Computed properties of RbKH2F4 (I422)

This crystal was modelled from KHF2 (I4/mcm) by replacing 50% of the K by Rb in an ordered pattern.

r2SCAN: meta-GGA DFT (our DFT code), gave the structure
G0W0@PBE: many-body GW (VASP), at the r2SCAN geometry
PBEsol: plane-wave DFT (our DFT code), relaxed for itself
SevenNet-l3i5: machine-learned potential, relaxed for itself

Computing times, on virtual CPUs of a shared Intel Xeon (Granite Rapids) server
Method | k-points | One run
r2SCAN (our DFT code) | 6×6×6 | 46 s on 1 CPU
PBEsol (our DFT code) | 6×6×6 | 25 s on 1 CPU
TPSS (Quantum ESPRESSO) | 6×6×6 | not given
PBE0 (VASP) | 4×4×4 | not given
G0W0@PBE (VASP) | 3×3×3 | not given
SevenNet-l3i5 | n/a | under 1 s on 1 CPU
One run is the wall time to compute the 8-atom cell from scratch, at fixed geometry with those k-points, plus any analysis of its bands, orbitals and charges, which differs between methods.

The G0W0@PBE gap is rough, as its k-mesh is coarse.

Property | r2SCAN | G0W0@PBE | PBEsol | SevenNet-l3i5
Band gap (eV) | 7.80 | 10.97 | 6.92 | n/a
Formation energy (eV/atom) | −2.414 | n/a | −2.314 | −2.312
Volume per atom (Å³) | 14.41 | n/a | 14.46 | 15.40
Mean static permittivity | 6.7 | n/a | 7.2 | n/a
Bulk modulus (GPa) | n/a | n/a | 26 | 23
Harmonic-mean electron mass (m_e) | 0.552 | n/a | 0.542 | n/a
Long-wavelength refractive index | 1.38 | n/a | 1.40 | n/a

In r2SCAN the gap is nearly direct; the valence edge is mainly F p; the conduction edge is mainly Rb s and K s.

At 0 K, r2SCAN finds no imaginary vibration at the zone centre. Its r2SCAN energy of mixing from KHF2 and RbHF2 in the I4/mcm structure is +7 meV/atom.

The crystal is tetragonal (I422). Its primitive cell in extended XYZ format, in Å:
8
Lattice="-2.8708 2.8708 3.4965 2.8708 -2.8708 3.4965 2.8708 2.8708 -3.4965" pbc="T T T"
H 0 2.871 0
H 2.871 0 0
F 2.066 -0.805 3.497
F 0.805 2.066 3.497
F 0.805 3.676 0
F 2.066 0.805 0
Rb 0 0 5.245
K 0 0 1.748

Rb has 8 F at 2.82 Å; K has 8 F at 2.82 Å.